Relaxed structures: NbO2

In NbO2, every Nb atom was replaced by V or Zr. Each began in the structure of NbO2, and the atoms and the lattice relaxed within its symmetry.

ZrO2 (I41/amd), held on the lattice of NbO2, relaxed in PBEsol (VASP):
{"group": "I4_1/amd", "origin": 2, "cell": {"a": 4.001, "c": 8.713}, "sites": [["O", "8e", 0, 0.25, 0.1069], ["Zr", "4a", 0, 0.25, 0.875]]}
